Relaxed structures: Cd2Zn3S2Se3

One point defect at a time was put into Cd2Zn3S2Se3: S-on-Se antisite (next to 4 Zn); Zn interstitial. The perfect cell has 30 atoms. Its lattice was held, and the atoms relaxed.

A neutral S-on-Se antisite (next to 4 Zn) in Cd2Zn3S2Se3 (Imm2), 30-atom cell, relaxed in r2SCAN:
30
Lattice="-4.0304 4.0487 0 8.0607 4.0487 0 -2.0152 2.0243 -14.4964" pbc="T T T"
Se -2.031 4.032 -13.41
Se 2.031 4.066 -13.41
Se 2.015 8.097 -13.429
Cd 0 4.049 -11.731
Cd 0.013 8.088 -11.712
Cd 4.017 8.107 -11.712
Se -4.03 6.081 -10.04
Se 0 6.065 -10.04
Se 4.03 6.073 -10.041
Cd -2.015 2.025 -8.351
Cd -2.015 6.073 -8.352
Cd 2.015 6.072 -8.351
S 2.011 4.047 -6.809
S -2.011 4.05 -6.809
S 2.015 8.097 -6.81
Zn -4.024 4.042 -5.558
Zn 4.024 4.056 -5.558
Zn 0 4.049 -5.548
S -0.01 2.014 -4.306
S 0.01 6.084 -4.306
S 4.03 6.073 -4.294
Zn 2.015 2.024 -3.069
Zn 6.045 6.013 -3.023
Zn 2.016 6.133 -3.023
Se -2.031 4.034 -1.679
S 6.046 4.049 -1.692
Se 2.031 4.063 -1.679
Zn 0 4.049 -0.278
Zn 4.104 4.051 -0.34
Zn 3.957 8.095 -0.34

A neutral S-on-Se antisite (next to 4 Zn) in Cd2Zn3S2Se3 (Imm2), 30-atom cell, relaxed in PBEsol:
30
Lattice="-4.0036 4.022 0 8.0072 4.022 0 -2.0018 2.011 -14.3828" pbc="T T T"
Se -2.018 4.004 -13.296
Se 2.018 4.04 -13.296
Se 2.002 8.044 -13.315
Cd 0 4.022 -11.634
Cd 0.014 8.034 -11.614
Cd 3.99 8.054 -11.614
Se -4.003 6.042 -9.959
Se 0 6.024 -9.959
Se 4.004 6.033 -9.961
Cd -2.002 2.012 -8.287
Cd -2.002 6.033 -8.287
Cd 2.002 6.032 -8.287
S -1.998 4.023 -6.764
S 1.998 4.021 -6.764
S 2.002 8.044 -6.764
Zn -3.997 4.015 -5.522
Zn 0 4.022 -5.512
Zn 3.997 4.029 -5.522
S -0.011 2.001 -4.277
S 0.011 6.043 -4.277
S 4.004 6.033 -4.264
Zn 2.002 2.011 -3.049
Zn 6.005 5.972 -3.002
Zn 2.003 6.094 -3.002
Se -2.017 4.007 -1.664
Se 2.017 4.037 -1.664
S 6.005 4.022 -1.678
Zn 0 4.022 -0.268
Zn 4.079 4.025 -0.333
Zn 3.928 8.041 -0.333

A neutral Zn interstitial in Cd2Zn3S2Se3 (Imm2), 30-atom cell, relaxed in r2SCAN:
31
Lattice="-4.0304 4.0487 0 8.0607 4.0487 0 -2.0152 2.0243 -14.4964" pbc="T T T"
Se -1.849 4.014 -13.38
Se 2.087 8.078 -13.435
Se 2.144 4.056 -13.263
Cd -3.876 4.097 -11.835
Cd 0.114 4.07 -11.617
Cd 0.086 8.14 -11.512
Se -4.084 6.089 -9.952
Zn 2.13 8.18 -10.015
Se -0.25 5.943 -9.86
Se 3.8 6.31 -9.802
Cd 5.902 6.173 -8.195
Cd -2.192 6.017 -8.149
Cd 1.716 5.997 -8.136
S 1.991 4.009 -6.654
S 1.977 8.112 -6.693
S -2.046 4.035 -6.608
Zn -0.006 4.031 -5.409
Zn 4.029 4.054 -5.439
Zn 3.971 8.074 -5.43
S 0.006 2.002 -4.213
S 0.014 6.07 -4.225
S 4.033 6.061 -4.209
Zn -2.003 2.023 -2.977
Zn 2.031 2.018 -2.99
Zn 2.027 6.044 -2.981
Se 2.066 4.027 -1.598
Se 6.098 4.028 -1.639
Se -1.923 4.054 -1.611
Zn -3.962 4.003 -0.287
Zn 4.108 4.02 -0.234
Zn 0.076 4.071 -0.182

A neutral Zn interstitial in Cd2Zn3S2Se3 (Imm2), 30-atom cell, relaxed in PBEsol:
31
Lattice="-4.0036 4.022 0 8.0072 4.022 0 -2.0018 2.011 -14.3828" pbc="T T T"
Se -1.878 3.996 -13.251
Se 2.042 8.034 -13.278
Se 2.053 4.034 -13.189
Cd -3.873 4.088 -11.68
Cd 0.071 4.047 -11.509
Cd 0.01 8.087 -11.505
Se -3.994 6.065 -9.857
Zn 2.057 8.065 -9.925
Se -0.169 5.969 -9.806
Se 3.864 6.179 -9.767
Cd -2.056 2.077 -8.132
Cd -2.097 5.991 -8.091
Cd 1.805 5.96 -8.074
S -2.022 4.004 -6.585
S 1.988 3.987 -6.603
S 1.978 8.049 -6.627
Zn -0.008 4.006 -5.379
Zn 4.007 4.027 -5.392
Zn 3.964 8.021 -5.392
S 0.005 1.992 -4.185
S 0.004 6.028 -4.193
S 4.004 6.024 -4.174
Zn -1.993 2.01 -2.959
Zn 2.009 2.005 -2.964
Zn 2.003 6.013 -2.961
Se -1.945 4.023 -1.591
Se 2.027 4.009 -1.586
Se 6.036 4.01 -1.614
Zn -3.966 3.987 -0.257
Zn 0.043 4.033 -0.185
Zn 4.048 4.016 -0.231
